Relaxed structures: Sn3Si5CGe7

One point defect at a time was put into Sn3Si5CGe7: Si vacancy (site 3 of 5); Ge vacancy (site 1 of 7). The perfect cell has 48 atoms. Its lattice was held, and the atoms relaxed.

Sn3Si5CGe7 (Cm), relaxed in r2SCAN:
{"group": "Cm", "cell": {"a": 6.887, "b": 3.976, "c": 26.252, "beta": 95.02}, "sites": [["C", "2a", 0.0928, 0.5, 0.7784], ["Ge", "2a", 0.0958, 0, 0.2872], ["Ge", "2a", 0.2176, 0, 0.6526], ["Ge", "2a", 0.2223, 0.5, 0.1664], ["Ge", "2a", 0.3412, 0, 0.0244], ["Ge", "2a", 0.3437, 0.5, 0.5309], ["Ge", "2a", 0.4678, 0.5, 0.9039], ["Ge", "2a", 0.4698, 0, 0.4091], ["Si", "2a", 0.0004, 0.5, 0.501], ["Si", "2a", 0.1265, 0, 0.3791], ["Si", "2a", 0.2525, 0.5, 0.2573], ["Si", "2a", 0.3744, 0.5, 0.6229], ["Si", "2a", 0.498, 0.5, 0.9947], ["Sn", "2a", 0.1207, 0.5, 0.8625], ["Sn", "2a", 0.2515, 0, 0.7544], ["Sn", "2a", 0.3752, 0, 0.1253]]}

Sn3Si5CGe7 (Cm), relaxed in PBEsol:
{"group": "Cm", "cell": {"a": 6.866, "b": 3.964, "c": 26.257, "beta": 95.0}, "sites": [["C", "2a", 0.0928, 0.5, 0.7777], ["Ge", "2a", 0.0958, 0, 0.2876], ["Ge", "2a", 0.2176, 0, 0.6527], ["Ge", "2a", 0.2225, 0.5, 0.1668], ["Ge", "2a", 0.3414, 0, 0.0241], ["Ge", "2a", 0.3437, 0.5, 0.5311], ["Ge", "2a", 0.4674, 0.5, 0.9038], ["Ge", "2a", 0.4698, 0, 0.4094], ["Si", "2a", 0.0004, 0.5, 0.5012], ["Si", "2a", 0.1266, 0, 0.3795], ["Si", "2a", 0.2525, 0.5, 0.2577], ["Si", "2a", 0.3744, 0.5, 0.6231], ["Si", "2a", 0.4982, 0.5, 0.9945], ["Sn", "2a", 0.12, 0.5, 0.8615], ["Sn", "2a", 0.2517, 0, 0.7544], ["Sn", "2a", 0.3751, 0, 0.1249]]}

A neutral Si vacancy (site 3 of 5) in Sn3Si5CGe7 (Cm), 48-atom cell, relaxed in r2SCAN:
47
Lattice="5.9647 -3.4437 0 5.9647 3.4437 0 -1.9882 1.1479 26.1509" pbc="T T T"
Ge 1.994 -1.152 0.687
Ge 5.966 -1.144 0.685
Ge 3.973 2.292 0.685
Sn 2.001 -1.155 3.35
Sn 5.964 -1.133 3.348
Sn 3.963 2.288 3.348
Ge 4.002 -2.31 4.482
Ge 1.963 1.134 4.481
Ge 5.964 1.177 4.481
Si 4.024 -2.323 6.877
Si 1.944 1.121 6.877
Si 5.966 1.199 6.877
Ge 3.978 -0.001 7.553
Ge 7.954 -0.001 7.553
Ge 0.003 -0.002 7.945
Si 3.974 0.002 9.939
Si 7.95 0.002 9.939
Ge 5.961 -1.283 10.545
Ge 1.865 -1.077 10.542
Ge 4.091 2.366 10.545
Si 5.963 -1.177 12.969
Si 1.961 -1.132 12.967
Si 4.001 2.312 12.969
Ge 3.969 -2.291 13.777
Ge 5.964 1.142 13.776
Ge 1.993 1.152 13.776
Si 3.969 -2.292 16.207
Si 5.964 1.14 16.207
Si 1.995 1.152 16.207
Ge 0 0 16.98
Ge 3.976 0.001 17
Ge 7.952 0 17
Sn 0 0 19.671
Sn 3.976 0 19.679
Sn 7.952 0 19.679
C 1.991 -1.15 20.334
C 5.964 -1.146 20.333
C 3.974 2.296 20.333
Sn 1.992 -1.15 22.538
Sn 5.965 -1.15 22.537
Sn 3.978 2.297 22.537
Ge 3.979 -2.297 23.663
Ge 1.99 1.147 23.65
Ge 5.967 1.147 23.65
Si 1.99 1.147 26.038
Si 5.966 1.147 26.038
Si 3.979 -2.297 26.051

A neutral Si vacancy (site 3 of 5) in Sn3Si5CGe7 (Cm), 48-atom cell, relaxed in PBEsol:
47
Lattice="5.9464 -3.4331 0 5.9464 3.4331 0 -1.9821 1.1444 26.1575" pbc="T T T"
Ge 1.99 -1.149 0.702
Ge 5.947 -1.137 0.701
Ge 3.958 2.284 0.701
Sn 2.003 -1.156 3.37
Sn 5.945 -1.119 3.369
Sn 3.942 2.277 3.369
Ge 4 -2.309 4.541
Ge 1.945 1.124 4.541
Ge 5.946 1.187 4.541
Si 4.038 -2.331 6.941
Si 1.908 1.102 6.941
Si 5.946 1.23 6.941
Ge 3.964 0 7.576
Ge 7.928 0 7.576
Ge 0 0 8.159
Si 3.961 0.002 9.964
Si 7.926 0.002 9.964
Ge 5.943 -1.352 10.494
Ge 1.797 -1.037 10.493
Ge 4.142 2.396 10.494
Si 5.946 -1.181 12.93
Si 1.95 -1.126 12.929
Si 3.996 2.308 12.93
Ge 3.953 -2.282 13.746
Ge 5.946 1.132 13.744
Ge 1.992 1.15 13.744
Si 3.955 -2.283 16.181
Si 1.992 1.15 16.179
Si 5.946 1.133 16.179
Ge 0.001 -0.001 16.955
Ge 3.965 0 16.983
Ge 7.928 0 16.983
Sn 0 0 19.652
Sn 3.964 0 19.664
Sn 7.928 0 19.664
C 1.986 -1.146 20.315
C 5.945 -1.143 20.314
C 3.962 2.29 20.314
Sn 1.987 -1.147 22.513
Sn 5.946 -1.149 22.512
Sn 3.968 2.291 22.512
Ge 3.967 -2.29 23.673
Ge 1.986 1.144 23.655
Ge 5.949 1.141 23.655
Si 1.983 1.144 26.048
Si 5.947 1.144 26.048
Si 3.965 -2.289 26.07

A neutral Ge vacancy (site 1 of 7) in Sn3Si5CGe7 (Cm), 48-atom cell, relaxed in r2SCAN:
47
Lattice="5.9647 -3.4437 0 5.9647 3.4437 0 -1.9882 1.1479 26.1509" pbc="T T T"
Si 6.009 -3.414 0.027
Si 3.973 -0.053 0.027
Si 7.902 0.029 0.019
Ge 5.964 -1.144 0.783
Ge 7.949 2.295 0.783
Sn 3.969 2.3 1.168
Sn 5.975 -1.141 3.46
Sn 7.952 2.284 3.46
Ge 9.959 0.589 4.274
Ge 2.481 1.412 4.274
Ge 5.465 1.436 4.287
Si 9.947 1.109 6.682
Si 2.025 1.162 6.682
Si 5.937 1.164 6.687
Ge 0.015 0.004 7.493
Ge 3.981 -0.015 7.493
Ge 7.949 0.002 7.489
Si 0.016 0.007 9.911
Si 3.978 -0.018 9.911
Si 7.942 0.007 9.908
Ge 5.967 -1.149 10.709
Ge 3.978 2.295 10.673
Ge 7.955 2.294 10.709
Si 1.988 -1.148 13.121
Si 5.965 -1.148 13.121
Si 3.977 2.296 13.099
Ge 1.991 1.149 13.902
Ge 5.962 1.149 13.902
Ge 9.941 1.145 13.902
Si 1.989 1.15 16.322
Si 9.94 1.147 16.322
Si 5.961 1.15 16.322
Ge -0.001 0.002 17.105
Ge 3.975 0 17.105
Ge 7.95 0.002 17.102
Sn -0.003 0.002 19.784
Sn 3.973 0.001 19.784
Sn 7.949 0.002 19.78
C 5.964 -1.145 20.43
C 3.97 2.3 20.429
C 7.95 2.295 20.43
Sn 1.988 -1.143 22.639
Sn 5.96 -1.15 22.639
Sn 3.976 2.296 22.638
Ge 5.968 1.146 23.784
Ge 9.935 1.146 23.79
Ge 1.987 1.155 23.79

A neutral Ge vacancy (site 1 of 7) in Sn3Si5CGe7 (Cm), 48-atom cell, relaxed in PBEsol:
47
Lattice="5.9464 -3.4331 0 5.9464 3.4331 0 -1.9821 1.1444 26.1575" pbc="T T T"
Si 7.905 0.014 0.049
Si 0.021 0.014 0.054
Si 3.963 -0.025 0.054
Ge 5.946 -1.143 0.796
Ge 7.927 2.289 0.796
Sn 3.96 2.291 1.284
Sn 5.95 -1.143 3.474
Sn 7.929 2.285 3.474
Ge 9.916 0.533 4.261
Ge 2.514 1.445 4.261
Ge 5.417 1.45 4.269
Si 9.914 1.109 6.662
Si 2.015 1.159 6.662
Si 5.921 1.159 6.665
Ge 0.013 0.004 7.478
Ge 3.967 -0.013 7.478
Ge 7.923 0.003 7.478
Si 0.017 0.008 9.898
Si 3.965 -0.019 9.898
Si 7.914 0.008 9.897
Ge 1.983 -1.145 10.704
Ge 5.948 -1.145 10.704
Ge 3.965 2.288 10.66
Si 1.982 -1.144 13.117
Si 5.946 -1.144 13.117
Si 3.964 2.289 13.089
Ge 1.985 1.147 13.901
Ge 5.942 1.147 13.901
Ge 9.91 1.14 13.901
Si 1.983 1.147 16.322
Si 5.942 1.147 16.322
Si 9.909 1.142 16.322
Ge 0 0.002 17.112
Ge 3.963 -0.001 17.112
Ge 7.925 0.002 17.11
Sn -0.002 0.002 19.79
Sn 3.961 0.001 19.79
Sn 7.925 0.002 19.788
C 5.945 -1.143 20.431
C 3.959 2.292 20.429
C 7.926 2.289 20.431
Sn 1.983 -1.14 22.633
Sn 5.942 -1.147 22.633
Sn 3.967 2.287 22.631
Ge 5.953 1.141 23.817
Ge 9.903 1.14 23.82
Ge 1.982 1.153 23.82
